Orthorhombic Cs2SnSb2 from first principles

The starting structure is a calculated one, made by putting other elements into a structure from the Materials Project or the Crystallography Open Database and relaxing it with the learned potential PET-OMat.

How was it computed?
Structure relaxed by HSE06 in our DFT code. Relaxed separately: r2SCAN (our DFT code), the machine-learned potential PET-OMAD-S and mBEEF (VASP).

Computing times, on virtual CPUs of a shared AMD EPYC server
Method | k-points | One run
HSE06 (our DFT code) | 3×3×3 | 53 s on 2 CPUs
r2SCAN (our DFT code) | 5×5×5 | 1.9 min on 1 CPU
mBEEF (VASP) | 5×5×5 | not given
LAK (VASP) | 5×5×5 | not given
DSH (our DFT code) | 3×3×3 | 94 s on 2 CPUs
PET-OMAD-S | n/a | under 1 s on 1 CPU
One run is the wall time to compute the 10-atom cell from scratch, at fixed geometry with those k-points, plus any analysis of its bands, orbitals and charges, which differs between methods. One run of DSH (our DFT code) leaves out the run for its permittivity. Semilocal runs correct the energies, forces and stresses of HSE06 (our DFT code) for a coarse k-mesh, and a single run's time leaves them out.

Spin-orbit coupling is left out of the properties listed below, though the crystal holds Sb. mBEEF is a meta-GGA that was fitted to molecules, solids and adsorption together. mBEEF typically makes a semiconductor's gap 0.5 eV too narrow.

Where are the atoms?
data_Cs2SnSb2
_symmetry_space_group_name_H-M 'Ibam'
_symmetry_Int_Tables_number 72
_cell_length_a 8.161
_cell_length_b 15.636
_cell_length_c 7.535
_cell_angle_alpha 90
_cell_angle_beta 90
_cell_angle_gamma 90
loop_
_atom_site_label
_atom_site_fract_x
_atom_site_fract_y
_atom_site_fract_z
Sn1 0 0 0.25
Sb1 0.3266 0.3983 0
Cs1 0.3283 0.1414 0

What does the calculation predict?
Property | Method and value
Band gap (eV) | HSE06 gives 1.26, r2SCAN gives 0.87, mBEEF gives 1.03
Formation energy (eV/atom) | HSE06 gives −0.462, r2SCAN gives −0.531, PET-OMAD-S gives −0.402, mBEEF gives −0.480
Volume per atom (Å³) | HSE06 gives 48.08, r2SCAN gives 48.10, PET-OMAD-S gives 45.60, mBEEF gives 49.06
Bulk modulus (GPa) | PET-OMAD-S gives 13
Harmonic-mean electron mass (m_e) | r2SCAN gives 1.015
Harmonic-mean hole mass (m_e) | r2SCAN gives 0.85

In HSE06 the gap is indirect. Local-orbital LDA in the program CP2K disagrees on the band gap, giving 0.49 eV. The hybrid DSH in our DFT code disagrees on the band gap, giving 1.63 eV.

What is known of its stability?
At 0 K, HSE06 finds no imaginary vibration at the zone centre.